Relaxed structures: LuAlO3

In LuAlO3, every Al atom was replaced by Ga or Y. Each began in the structure of LuAlO3, and the atoms and the lattice relaxed within its symmetry.

LuYO3 (P63/mmc), unstable to distortion according to a learned potential, relaxed in r2SCAN (VASP):
{"group": "P6_3/mmc", "cell": {"a": 3.663, "c": 12.805}, "sites": [["Lu", "2a", 0, 0, 0], ["O", "2b", 0, 0, 0.25], ["O", "4f", "1/3", "2/3", 0.0751], ["Y", "2c", "1/3", "2/3", 0.25]]}

LuYO3 (P63/mmc), unstable to distortion according to a learned potential, relaxed in PBE (VASP):
{"group": "P6_3/mmc", "cell": {"a": 3.68, "c": 12.929}, "sites": [["Lu", "2a", 0, 0, 0], ["O", "2b", 0, 0, 0.25], ["O", "4f", "1/3", "2/3", 0.0757], ["Y", "2c", "1/3", "2/3", 0.25]]}

LuGaO3 (P63/mmc), held on the lattice of LuAlO3, relaxed in r2SCAN (VASP):
{"group": "P6_3/mmc", "cell": {"a": 3.376, "c": 11.489}, "sites": [["Ga", "2c", "1/3", "2/3", 0.25], ["Lu", "2a", 0, 0, 0], ["O", "2b", 0, 0, 0.25], ["O", "4f", "1/3", "2/3", 0.0869]]}

LuGaO3 (P63/mmc), held on the lattice of LuAlO3, relaxed in PBE (VASP):
{"group": "P6_3/mmc", "cell": {"a": 3.406, "c": 11.596}, "sites": [["Ga", "2c", "1/3", "2/3", 0.25], ["Lu", "2a", 0, 0, 0], ["O", "2b", 0, 0, 0.25], ["O", "4f", "1/3", "2/3", 0.0867]]}
